Computed properties of Li3UO4 (P2/c)

This crystal was modelled from Li3UO4 (I4/mmm) by rearranging the Li and U atoms into a pattern of space group P2/c.

We optimised the atoms and lattice with plane-wave PBEsol in our DFT code, keeping the symmetry. We then ran the hybrid HSE06 (our DFT code) on the result.

Computing times, on virtual CPUs of a shared AMD EPYC server
Method | k-points | One run
PBEsol (our DFT code) | 6×6×5 | 1.7 min on 2 CPUs
mBEEF (VASP) | 6×6×5 | not given
r2SCAN (VASP) | 6×6×5 | not given
PBEsol0 (our DFT code) | 3×3×3 | 3.6 min on 2 CPUs
HSE06 (our DFT code) | 6×6×5 | 10 min on 12 CPUs
One run is the wall time to compute the 16-atom cell from scratch, at fixed geometry with those k-points, plus any analysis of its bands, orbitals and charges, which differs between methods.

In compounds of U, Np and Pu the orbital moment opposes the spin and is usually the larger, so a spin moment doesn't compare with a measured moment. Spin-orbit coupling is left out of the properties listed below, though it is strong in a 5f shell. Spin-orbit coupling splits 5f bands by about 1 eV, so the gaps, masses and densities of states of a method without it are rough. PBEsol: Without a Hubbard U, the 5f levels lie too near the Fermi level, and PBEsol's volumes for magnetic 5f compounds are typically 4 to 5% below the measured ones. HSE06: A partly filled 5f shell can settle in one of several states, which need not be the lowest, nor the same in every cell. Bulk Li3UO4 (P2/c order) was computed with parallel spins. At its relaxed geometry under PBEsol, one antiparallel start ends within 15 meV per magnetic atom, so the true order is left open.

The crystal is monoclinic (P2/c). Its primitive cell in extended XYZ format, in Å:
16
Lattice="-2.1164 2.1164 -4.2382 2.3057 -2.3057 -4.4384 -4.4979 -4.4979 0" pbc="T T T"
Li -4.435 -2.318 -2.119
Li 0.113 -2.192 -2.219
Li -2.541 -4.847 -2.219
Li -4.4 -4.59 -4.338
Li -2.334 -2.334 0
Li -4.177 -4.177 0
U -2.045 0.071 -2.119
U -2.292 -2.481 -4.338
O -4.323 -4.67 -6.545
O -2.173 -2.098 -2.18
O -4.481 -4.513 -2.132
O -1.909 -2.362 -6.496
O -4.354 -2.395 -4.325
O -0.122 -2.353 -4.399
O -2.206 -4.543 -4.351
O -2.164 -0.311 -4.277

Band gap (eV): PBEsol gives 0.14, HSE06 gives 3.25
Formation energy (eV/atom): PBEsol gives −2.536
Spin moment per atom (μB): PBEsol gives 0.12, HSE06 gives 0.12
Volume per atom (Å³): PBEsol gives 10.78

The PBEsol gap is so narrow that the bands may be crossed or inverted.

At 0 K, PBEsol finds no imaginary vibration at the zone centre. In PBEsol another ordering, of space group I4/mmm, lies 55 meV/atom lower.